Crystal record: GeSi4C5 (Cm)

GeSi4C5 was built from SnSi4C5 (Cm; itself made from SiC by substitution) by replacing Sn by Ge.

How was it computed?
The geometry is from PBE (VASP, 520 eV cutoff) under symmetry constraints. Single-point runs followed with the hybrid HSE06@PBE (GPAW). Values from the machine-learned potential PET-MAD-S 1.6 follow a separate relaxation.

Computing times, on virtual CPUs of a shared server
Method | k-points | One run
PBE (VASP) | 9×9×4 | not given
GLLB-SC (GPAW) | 9×9×4 | 2.6 min on 2 CPUs
HSE06@PBE (GPAW) | 5×5×2 | 2.5 min on 2 CPUs
PET-MAD-S 1.6 | n/a | under 1 s on 1 CPU
One run is the wall time to compute the 10-atom cell from scratch, at fixed geometry with those k-points, plus any analysis of its bands, orbitals and charges, which differs between methods.

The HSE06@PBE k-mesh misses a band edge, which was reached by a step of 0.53 eV along the PBE bands. The formation energy's elemental references include diamond-cubic C.

Where are the atoms?
{"space_group": "Cm (No. 8)", "abc_angstrom": [10.376, 3.128, 7.663], "angles": [90, 119.52, 90], "sites": [["C", "2a", 0.9986, 0, 0.9979], ["C", "2a", 0.408, 0, 0.6021], ["C", "2a", 0.7985, 0, 0.2015], ["C", "2a", 0.2021, 0, 0.8106], ["C", "2a", 0.5927, 0, 0.3879], ["Si", "2a", 0.598, 0, 0.1456], ["Si", "2a", 0.0024, 0, 0.7522], ["Si", "2a", 0.3984, 0, 0.3484], ["Si", "2a", 0.8012, 0, 0.9547], ["Ge", "2a", 0.2, 0, 0.5493]]}

What is known of its stability?
At 0 K, PET-MAD-S 1.6 finds no imaginary vibration in a supercell of 80 atoms.

What does the calculation predict?
Band gap (eV): PBE gives 1.42, HSE06@PBE gives 2.33
Formation energy (eV/atom): PBE gives −0.138, PET-MAD-S 1.6 gives −0.203
Volume per atom (Å³): PBE gives 10.82, PET-MAD-S 1.6 gives 10.66
Bulk modulus (GPa): PET-MAD-S 1.6 gives 201

In PBE the gap is indirect; the valence edge is mainly C p; the conduction edge is mainly C s and Si p.